Cubic Ba2ZrRuO6 from first principles

This crystal was derived from Sr2ZrRuO6 (I4/m; itself made from SrZrO3 by substitution) by replacing Sr by Ba.

The geometry is from PBEsol (VASP, 520 eV cutoff) under symmetry constraints. Single-point runs followed with LAK (VASP). Values from the machine-learned potential MACE-MPA-0 follow a separate relaxation.

Computing times, on virtual CPUs of a shared server
Method | k-points | One run
PBEsol (VASP) | 8×8×8 | 3.1 min on 4 CPUs
LAK (VASP) | 8×8×8 | 6.2 min on 8 CPUs
MACE-MPA-0 | n/a | under 1 s on 1 CPU
One run is the wall time to compute the 10-atom cell from scratch, at fixed geometry with those k-points, plus any analysis of its bands, orbitals and charges, which differs between methods.

The density of states is a broadened average over interpolated bands, and can be 20% or more from the value at the Fermi level itself. PBEsol often misses the gap of magnetic compounds like this one. Bulk Ba2ZrRuO6 was computed with parallel spins. At its relaxed geometry under PBEsol, one antiparallel start ends about 90 meV per magnetic atom higher, and no other order was tried.

The crystal is cubic (Fm-3m). Its primitive cell in fractional coordinates:
a, b, c = 5.77, 5.77, 5.77 Å; α, β, γ = 120°, 120°, 90°
O 0.2557 0.7443 0
O 0.7443 0.7443 0.4885
O 0.2557 0.2557 0.5115
O 0.7443 0.2557 0
O 0.2557 0.2557 0
O 0.7443 0.7443 0
Ba 0.75 0.25 0.5
Ba 0.25 0.75 0.5
Zr 0 0 0
Ru 0.5 0.5 0

Formation energy (eV/atom): PBEsol gives −2.659, MACE-MPA-0 gives −2.658
Spin moment per atom (μB): PBEsol gives 0.20, LAK gives 0.20
Volume per atom (Å³): PBEsol gives 13.58, MACE-MPA-0 gives 14.30
Bulk modulus (GPa): MACE-MPA-0 gives 162
Density of states within 0.4 eV of E_F (states/eV per atom): PBEsol gives 0.30, LAK gives 0.24

It has no band gap in PBEsol, and the states at the Fermi level are mainly Ru d.

At 0 K, MACE-MPA-0 finds no imaginary vibration in a supercell of 80 atoms.